Crystal record: Zn3HgSSe2Te (Pm)

This crystal was modelled from Cd4SSe2Te (Pm; itself made from Cd2SeTe by substitution) by replacing 25% of the Cd by Mg in an ordered pattern, then replacing Cd by Zn, then replacing Mg by Hg.

How was it computed?
PBE: plane-wave DFT (GPAW), gave the structure
PET-OMAD-S: machine-learned potential, relaxed for itself
rSCAN: meta-GGA DFT (VASP), at the PBE geometry
optB86b-vdW: plane-wave DFT (VASP), relaxed for itself

Computing times, on virtual CPUs of a shared server
Method | k-points | One run
PBE (GPAW) | 4×6×4 | 4.4 min on 2 CPUs
optB86b-vdW (VASP) | 4×6×4 | not given
rSCAN (VASP) | 4×6×4 | not given
PET-OMAD-S | n/a | under 1 s on 1 CPU
One run is the wall time to compute the 8-atom cell from scratch, at fixed geometry with those k-points, plus any analysis of its bands, orbitals and charges, which differs between methods.

Spin-orbit coupling is left out of the properties listed below, though the crystal holds Hg and Te. The formation energy's elemental references include the S8 molecule.

What does the calculation predict?
Band gap (eV): PBE gives 0.00, rSCAN gives 0.20, optB86b-vdW gives 0.00
Formation energy (eV/atom): PBE gives −0.500, PET-OMAD-S gives −0.469, optB86b-vdW gives −0.472
Volume per atom (Å³): PBE gives 25.76, PET-OMAD-S gives 24.42, optB86b-vdW gives 25.19
Bulk modulus (GPa): PET-OMAD-S gives 56

It has no band gap in PBE.

What is known of its stability?
At 0 K, PET-OMAD-S finds no imaginary vibration in a supercell of 16 atoms.

Where are the atoms?
The crystal is monoclinic (Pm). Its primitive cell in fractional coordinates:
a, b, c = 7.236, 4.15, 7.266 Å; α, β, γ = 90°, 109.19°, 90°
S 0.8661 0 0.6033
Se 0.3963 0 0.1354
Se 0.3726 0.5 0.6266
Hg 0.0095 0 0.9767
Zn 0.5089 0 0.5069
Zn 0.9984 0.5 0.52
Zn 0.4846 0.5 0.9917
Te 0.8637 0.5 0.1393

Hg has 1 S at 2.57, 1 Se at 2.65 and 2 Te at 2.76 Å.